Relaxed structures: MgHf4Zr5

One point defect at a time was put into MgHf4Zr5: Hf vacancy (site 2 of 2); N interstitial. The perfect cell has 40 atoms. Its lattice was held, and the atoms relaxed.

MgHf4Zr5 (P4/mmm), relaxed in PBEsol:
{"group": "P4/mmm", "cell": {"a": 3.132, "c": 22.443}, "sites": [["Hf", "2g", 0, 0, 0.2028], ["Hf", "2g", 0, 0, 0.4013], ["Mg", "1a", 0, 0, 0], ["Zr", "1d", 0.5, 0.5, 0.5], ["Zr", "2h", 0.5, 0.5, 0.1066], ["Zr", "2h", 0.5, 0.5, 0.3022]]}

A neutral Hf vacancy (site 2 of 2) in MgHf4Zr5 (P4/mmm), 40-atom cell, relaxed in r2SCAN:
{"group": "I4mm", "cell": {"a": 6.351, "c": 45.463}, "sites": [["Hf", "2a", 0, 0, 0.1018], ["Hf", "2a", 0, 0, 0.2987], ["Hf", "2a", 0, 0, 0.3984], ["Hf", "2a", 0, 0, 0.603], ["Hf", "2a", 0, 0, 0.701], ["Hf", "2a", 0, 0, 0.7971], ["Hf", "2a", 0, 0, 0.8988], ["Hf", "4b", 0, 0.5, 0.1025], ["Hf", "4b", 0, 0.5, 0.2005], ["Hf", "4b", 0, 0.5, 0.2977], ["Hf", "4b", 0, 0.5, 0.3987], ["Mg", "2a", 0, 0, 0.0005], ["Mg", "2a", 0, 0, 0.5005], ["Mg", "4b", 0, 0.5, 0.0005], ["Zr", "8c", 0.2486, 0.2486, 0.848], ["Zr", "8c", 0.2491, 0.2491, 0.2489], ["Zr", "8c", 0.2494, 0.2494, 0.4468], ["Zr", "8c", 0.2495, 0.2495, 0.5542], ["Zr", "8c", 0.2497, 0.2497, 0.6521]]}

A neutral Hf vacancy (site 2 of 2) in MgHf4Zr5 (P4/mmm), 40-atom cell, relaxed in PBEsol:
{"group": "I4mm", "cell": {"a": 6.265, "c": 44.886}, "sites": [["Hf", "2a", 0, 0, 0.1025], ["Hf", "2a", 0, 0, 0.2985], ["Hf", "2a", 0, 0, 0.3976], ["Hf", "2a", 0, 0, 0.6036], ["Hf", "2a", 0, 0, 0.7012], ["Hf", "2a", 0, 0, 0.7969], ["Hf", "2a", 0, 0, 0.898], ["Hf", "4b", 0, 0.5, 0.1032], ["Hf", "4b", 0, 0.5, 0.2007], ["Hf", "4b", 0, 0.5, 0.2977], ["Hf", "4b", 0, 0.5, 0.3979], ["Mg", "2a", 0, 0, 0.0005], ["Mg", "2a", 0, 0, 0.5005], ["Mg", "4b", 0, 0.5, 0.0005], ["Zr", "8c", 0.2464, 0.2464, 0.2486], ["Zr", "8c", 0.2484, 0.2484, 0.1526], ["Zr", "8c", 0.2485, 0.2485, 0.8477], ["Zr", "8c", 0.2493, 0.2493, 0.5548], ["Zr", "8c", 0.2494, 0.2494, 0.4462]]}

A neutral N interstitial in MgHf4Zr5 (P4/mmm), 40-atom cell, relaxed in r2SCAN:
{"group": "I4mm", "cell": {"a": 6.351, "c": 45.463}, "sites": [["Hf", "8c", 0.2486, 0.2486, 0.8559], ["Hf", "8c", 0.2488, 0.2488, 0.9571], ["Hf", "8c", 0.2499, 0.2499, 0.6555], ["Hf", "8c", 0.2499, 0.2499, 0.056], ["Mg", "8c", 0.25, 0.25, 0.7555], ["N", "2a", 0, 0, 0.8581], ["Zr", "2a", 0, 0, 0.0066], ["Zr", "2a", 0, 0, 0.1054], ["Zr", "2a", 0, 0, 0.2032], ["Zr", "2a", 0, 0, 0.3084], ["Zr", "2a", 0, 0, 0.4063], ["Zr", "2a", 0, 0, 0.507], ["Zr", "2a", 0, 0, 0.6052], ["Zr", "2a", 0, 0, 0.7032], ["Zr", "2a", 0, 0, 0.8084], ["Zr", "2a", 0, 0, 0.9074], ["Zr", "4b", 0, 0.5, 0.0066], ["Zr", "4b", 0, 0.5, 0.1055], ["Zr", "4b", 0, 0.5, 0.2034], ["Zr", "4b", 0, 0.5, 0.3069], ["Zr", "4b", 0, 0.5, 0.4087]]}

A neutral N interstitial in MgHf4Zr5 (P4/mmm), 40-atom cell, relaxed in PBEsol:
{"group": "I4mm", "cell": {"a": 6.265, "c": 44.886}, "sites": [["Hf", "8c", 0.2486, 0.2486, 0.9574], ["Hf", "8c", 0.2498, 0.2498, 0.6547], ["Hf", "8c", 0.2499, 0.2499, 0.0559], ["Hf", "8c", 0.25, 0.25, 0.8567], ["Mg", "8c", 0.2499, 0.2499, 0.2554], ["N", "2a", 0, 0, 0.8581], ["Zr", "2a", 0, 0, 0.0066], ["Zr", "2a", 0, 0, 0.1053], ["Zr", "2a", 0, 0, 0.2026], ["Zr", "2a", 0, 0, 0.3087], ["Zr", "2a", 0, 0, 0.4067], ["Zr", "2a", 0, 0, 0.507], ["Zr", "2a", 0, 0, 0.6051], ["Zr", "2a", 0, 0, 0.7026], ["Zr", "2a", 0, 0, 0.8086], ["Zr", "2a", 0, 0, 0.9077], ["Zr", "4b", 0, 0.5, 0.0067], ["Zr", "4b", 0, 0.5, 0.1053], ["Zr", "4b", 0, 0.5, 0.2028], ["Zr", "4b", 0, 0.5, 0.3074], ["Zr", "4b", 0, 0.5, 0.4088]]}
